Relaxed structures: ZnS

Biaxial strain was applied to ZnS in the (10-10) plane. Positive strain is tensile. The atoms and the rest of the lattice relaxed, so that the only stress is the imposed one.

ZnS (P3m1), -1% biaxial strain in the (10-10) plane, relaxed in HSE06:
{"group": "Cm", "cell": {"a": 6.698, "b": 3.797, "c": 31.024, "beta": 90.26}, "sites": [["S", "2a", 0.0006, 0, 0.7752], ["S", "2a", 0.0048, 0, 0.4753], ["S", "2a", 0.1645, 0.5, 0.9751], ["S", "2a", 0.1686, 0.5, 0.6753], ["S", "2a", 0.1731, 0.5, 0.3754], ["S", "2a", 0.3274, 0, 0.1753], ["S", "2a", 0.3326, 0, 0.8752], ["S", "2a", 0.3367, 0, 0.5753], ["S", "2a", 0.4964, 0.5, 0.0751], ["S", "2a", 0.4998, 0.5, 0.2752], ["Zn", "2a", 0.0001, 0, 0.6999], ["Zn", "2a", 0.0046, 0, 0.4], ["Zn", "2a", 0.164, 0.5, 0.8998], ["Zn", "2a", 0.1682, 0.5, 0.5999], ["Zn", "2a", 0.1694, 0.5, 0.3], ["Zn", "2a", 0.3279, 0, 0.0999], ["Zn", "2a", 0.3321, 0, 0.7999], ["Zn", "2a", 0.3363, 0, 0.5], ["Zn", "2a", 0.496, 0.5, 0.9998], ["Zn", "2a", 0.4969, 0.5, 0.1999]]}

ZnS (P3m1), -1% biaxial strain in the (10-10) plane, relaxed in r2SCAN+D3(BJ)-ATM:
{"group": "Cm", "cell": {"a": 6.63, "b": 3.758, "c": 30.711, "beta": 90.28}, "sites": [["S", "2a", 0.0006, 0, 0.7752], ["S", "2a", 0.0051, 0, 0.4754], ["S", "2a", 0.1643, 0.5, 0.9751], ["S", "2a", 0.1688, 0.5, 0.6753], ["S", "2a", 0.1735, 0.5, 0.3754], ["S", "2a", 0.327, 0, 0.1752], ["S", "2a", 0.3325, 0, 0.8751], ["S", "2a", 0.3369, 0, 0.5753], ["S", "2a", 0.4962, 0.5, 0.075], ["S", "2a", 0.4998, 0.5, 0.2752], ["Zn", "2a", 0.0001, 0, 0.6999], ["Zn", "2a", 0.0049, 0, 0.4001], ["Zn", "2a", 0.1639, 0.5, 0.8998], ["Zn", "2a", 0.1683, 0.5, 0.6], ["Zn", "2a", 0.1695, 0.5, 0.3], ["Zn", "2a", 0.3276, 0, 0.0998], ["Zn", "2a", 0.332, 0, 0.7998], ["Zn", "2a", 0.3365, 0, 0.5], ["Zn", "2a", 0.4957, 0.5, 0.9997], ["Zn", "2a", 0.4967, 0.5, 0.1999]]}

ZnS (P3m1), +1% biaxial strain in the (10-10) plane, relaxed in HSE06:
{"group": "Cm", "cell": {"a": 6.591, "b": 3.874, "c": 31.65, "beta": 90.26}, "sites": [["S", "2a", 0.0003, 0, 0.7251], ["S", "2a", 0.0028, 0, 0.9252], ["S", "2a", 0.1609, 0.5, 0.6249], ["S", "2a", 0.1651, 0.5, 0.3251], ["S", "2a", 0.1681, 0.5, 0.0252], ["S", "2a", 0.3307, 0, 0.425], ["S", "2a", 0.3336, 0, 0.1251], ["S", "2a", 0.3388, 0, 0.825], ["S", "2a", 0.496, 0.5, 0.525], ["S", "2a", 0.4993, 0.5, 0.2251], ["Zn", "2a", 0.0002, 0, 0.2998], ["Zn", "2a", 0.0027, 0, 0.7998], ["Zn", "2a", 0.0032, 0, 0.9999], ["Zn", "2a", 0.1642, 0.5, 0.6997], ["Zn", "2a", 0.1658, 0.5, 0.3998], ["Zn", "2a", 0.1687, 0.5, 0.0999], ["Zn", "2a", 0.3311, 0, 0.4997], ["Zn", "2a", 0.3344, 0, 0.1998], ["Zn", "2a", 0.3379, 0, 0.8998], ["Zn", "2a", 0.4961, 0.5, 0.5997]]}

ZnS (P3m1), +1% biaxial strain in the (10-10) plane, relaxed in r2SCAN+D3(BJ)-ATM:
{"group": "Cm", "cell": {"a": 6.521, "b": 3.834, "c": 31.331, "beta": 90.27}, "sites": [["S", "2a", 0.0003, 0, 0.7251], ["S", "2a", 0.0034, 0, 0.9253], ["S", "2a", 0.1602, 0.5, 0.6249], ["S", "2a", 0.1648, 0.5, 0.3251], ["S", "2a", 0.1686, 0.5, 0.0252], ["S", "2a", 0.3301, 0, 0.425], ["S", "2a", 0.3339, 0, 0.1252], ["S", "2a", 0.3394, 0, 0.8251], ["S", "2a", 0.4953, 0.5, 0.525], ["S", "2a", 0.4993, 0.5, 0.2251], ["Zn", "2a", 0.0031, 0, 0.7997], ["Zn", "2a", 0.0039, 0, 0.9999], ["Zn", "2a", 0.164, 0.5, 0.6997], ["Zn", "2a", 0.1653, 0.5, 0.3997], ["Zn", "2a", 0.1692, 0.5, 0.0999], ["Zn", "2a", 0.3306, 0, 0.4997], ["Zn", "2a", 0.3346, 0, 0.1998], ["Zn", "2a", 0.3386, 0, 0.8998], ["Zn", "2a", 0.4955, 0.5, 0.5996], ["Zn", "2a", 0.5, 0.5, 0.2998]]}

ZnS (P3m1), +2% biaxial strain in the (10-10) plane, relaxed in HSE06:
{"group": "Cm", "cell": {"a": 6.541, "b": 3.912, "c": 31.964, "beta": 90.5}, "sites": [["S", "2a", 0.0011, 0, 0.7748], ["S", "2a", 0.0094, 0, 0.4749], ["S", "2a", 0.1551, 0.5, 0.1748], ["S", "2a", 0.165, 0.5, 0.8748], ["S", "2a", 0.1734, 0.5, 0.5748], ["S", "2a", 0.3289, 0, 0.9747], ["S", "2a", 0.3373, 0, 0.6748], ["S", "2a", 0.3457, 0, 0.3749], ["S", "2a", 0.493, 0.5, 0.0747], ["S", "2a", 0.4994, 0.5, 0.2748], ["Zn", "2a", 0.0004, 0, 0.7003], ["Zn", "2a", 0.0089, 0, 0.4004], ["Zn", "2a", 0.1563, 0.5, 0.1003], ["Zn", "2a", 0.1643, 0.5, 0.8003], ["Zn", "2a", 0.1726, 0.5, 0.5004], ["Zn", "2a", 0.3282, 0, 0.9003], ["Zn", "2a", 0.3366, 0, 0.6004], ["Zn", "2a", 0.3383, 0, 0.3004], ["Zn", "2a", 0.4921, 0.5, 0.0002], ["Zn", "2a", 0.494, 0.5, 0.2003]]}

ZnS (P3m1), +2% biaxial strain in the (10-10) plane, relaxed in r2SCAN+D3(BJ)-ATM:
{"group": "Cm", "cell": {"a": 6.47, "b": 3.872, "c": 31.641, "beta": 90.54}, "sites": [["S", "2a", 0.0012, 0, 0.7747], ["S", "2a", 0.0098, 0, 0.4749], ["S", "2a", 0.1544, 0.5, 0.1748], ["S", "2a", 0.1651, 0.5, 0.8747], ["S", "2a", 0.1735, 0.5, 0.5748], ["S", "2a", 0.3289, 0, 0.9746], ["S", "2a", 0.3374, 0, 0.6748], ["S", "2a", 0.3463, 0, 0.3749], ["S", "2a", 0.4928, 0.5, 0.0746], ["S", "2a", 0.4994, 0.5, 0.2747], ["Zn", "2a", 0.0003, 0, 0.7004], ["Zn", "2a", 0.0093, 0, 0.4005], ["Zn", "2a", 0.1558, 0.5, 0.1003], ["Zn", "2a", 0.1642, 0.5, 0.8003], ["Zn", "2a", 0.1727, 0.5, 0.5005], ["Zn", "2a", 0.3281, 0, 0.9003], ["Zn", "2a", 0.3365, 0, 0.6004], ["Zn", "2a", 0.3387, 0, 0.3004], ["Zn", "2a", 0.4919, 0.5, 0.0002], ["Zn", "2a", 0.4938, 0.5, 0.2004]]}

ZnS (P3m1), +2% biaxial strain in the (10-10) plane, other dimensions held, relaxed in HSE06:
{"group": "Cm", "cell": {"a": 6.644, "b": 3.912, "c": 31.964, "beta": 90.0}, "sites": [["S", "2a", 0.0008, 0, 0.7749], ["S", "2a", 0.0049, 0, 0.475], ["S", "2a", 0.1607, 0.5, 0.175], ["S", "2a", 0.1662, 0.5, 0.8749], ["S", "2a", 0.1701, 0.5, 0.575], ["S", "2a", 0.3315, 0, 0.9749], ["S", "2a", 0.3354, 0, 0.6749], ["S", "2a", 0.3399, 0, 0.3751], ["S", "2a", 0.4967, 0.5, 0.0748], ["S", "2a", 0.4998, 0.5, 0.2749], ["Zn", "2a", 0.0043, 0, 0.4003], ["Zn", "2a", 0.1612, 0.5, 0.1002], ["Zn", "2a", 0.1653, 0.5, 0.8002], ["Zn", "2a", 0.1693, 0.5, 0.5003], ["Zn", "2a", 0.3307, 0, 0.9001], ["Zn", "2a", 0.3345, 0, 0.6002], ["Zn", "2a", 0.3358, 0, 0.3003], ["Zn", "2a", 0.496, 0.5, 0.0001], ["Zn", "2a", 0.4967, 0.5, 0.2002], ["Zn", "2a", 0.4999, 0.5, 0.7002]]}

ZnS (P3m1), +2% biaxial strain in the (10-10) plane, other dimensions held, relaxed in r2SCAN+D3(BJ)-ATM:
{"group": "Cm", "cell": {"a": 6.575, "b": 3.872, "c": 31.641, "beta": 90.0}, "sites": [["S", "2a", 0.0008, 0, 0.7749], ["S", "2a", 0.0055, 0, 0.475], ["S", "2a", 0.1603, 0.5, 0.1749], ["S", "2a", 0.1659, 0.5, 0.8748], ["S", "2a", 0.1706, 0.5, 0.575], ["S", "2a", 0.331, 0, 0.9748], ["S", "2a", 0.3357, 0, 0.6749], ["S", "2a", 0.3405, 0, 0.3751], ["S", "2a", 0.4962, 0.5, 0.0747], ["S", "2a", 0.4999, 0.5, 0.2749], ["Zn", "2a", 0.0001, 0, 0.7002], ["Zn", "2a", 0.0048, 0, 0.4004], ["Zn", "2a", 0.1606, 0.5, 0.1002], ["Zn", "2a", 0.1652, 0.5, 0.8002], ["Zn", "2a", 0.1699, 0.5, 0.5003], ["Zn", "2a", 0.3303, 0, 0.9001], ["Zn", "2a", 0.335, 0, 0.6003], ["Zn", "2a", 0.3359, 0, 0.3003], ["Zn", "2a", 0.4954, 0.5, 0.0001], ["Zn", "2a", 0.4963, 0.5, 0.2003]]}
